Relaxed structures: In2SeS

The S and Se atoms of In2SeS were arranged in different patterns on the sites that they share. All patterns used one cell of 16 atoms with 8 of these sites, and the atoms and the lattice relaxed.

In2SeS (P-6m2), P-6m2 order with 33% unlike pairs, relaxed in PBE+D3(BJ) (VASP):
{"group": "P-6m2", "cell": {"a": 3.96, "c": 16.355}, "sites": [["In", "2g", 0, 0, 0.0852], ["In", "2h", "1/3", "2/3", 0.4144], ["S", "2i", "2/3", "1/3", 0.3448], ["Se", "2h", "1/3", "2/3", 0.1662]]}

In2SeS (P3m1), P3m1 order with 33% unlike pairs, relaxed in PBE+D3(BJ) (VASP):
{"group": "P3m1", "cell": {"a": 3.958, "c": 32.712}, "sites": [["In", "1a", 0, 0, 0.0433], ["In", "1a", 0, 0, 0.4582], ["In", "1a", 0, 0, 0.5436], ["In", "1a", 0, 0, 0.958], ["In", "1c", "2/3", "1/3", 0.2079], ["In", "1c", "2/3", "1/3", 0.2935], ["In", "1c", "2/3", "1/3", 0.7078], ["In", "1c", "2/3", "1/3", 0.7932], ["S", "1b", "1/3", "2/3", 0.1732], ["S", "1b", "1/3", "2/3", 0.3284], ["S", "1b", "1/3", "2/3", 0.8281], ["S", "1c", "2/3", "1/3", 0.5784], ["Se", "1b", "1/3", "2/3", 0.6672], ["Se", "1c", "2/3", "1/3", 0.0839], ["Se", "1c", "2/3", "1/3", 0.4177], ["Se", "1c", "2/3", "1/3", 0.9175]]}

In2SeS (P3m1), P3m1 order with 17% unlike pairs, relaxed in PBE+D3(BJ) (VASP):
{"group": "P3m1", "cell": {"a": 3.959, "c": 32.689}, "sites": [["In", "1a", 0, 0, 0.0475], ["In", "1a", 0, 0, 0.4542], ["In", "1a", 0, 0, 0.5395], ["In", "1a", 0, 0, 0.962], ["In", "1c", "2/3", "1/3", 0.2038], ["In", "1c", "2/3", "1/3", 0.2895], ["In", "1c", "2/3", "1/3", 0.7118], ["In", "1c", "2/3", "1/3", 0.7973], ["S", "1b", "1/3", "2/3", 0.1691], ["S", "1b", "1/3", "2/3", 0.3244], ["S", "1b", "1/3", "2/3", 0.8321], ["S", "1c", "2/3", "1/3", 0.0823], ["Se", "1b", "1/3", "2/3", 0.6711], ["Se", "1c", "2/3", "1/3", 0.4137], ["Se", "1c", "2/3", "1/3", 0.5802], ["Se", "1c", "2/3", "1/3", 0.9215]]}

In2SeS (P-6m2), P-6m2 order with 0% unlike pairs, relaxed in PBE+D3(BJ) (VASP):
{"group": "P-6m2", "cell": {"a": 3.958, "c": 32.665}, "sites": [["In", "2h", "1/3", "2/3", 0.2152], ["In", "2h", "1/3", "2/3", 0.3007], ["In", "2i", "2/3", "1/3", 0.0427], ["In", "2i", "2/3", "1/3", 0.4571], ["S", "2g", 0, 0, 0.3355], ["S", "2h", "1/3", "2/3", 0.4224], ["Se", "2g", 0, 0, 0.1744], ["Se", "2h", "1/3", "2/3", 0.0834]]}
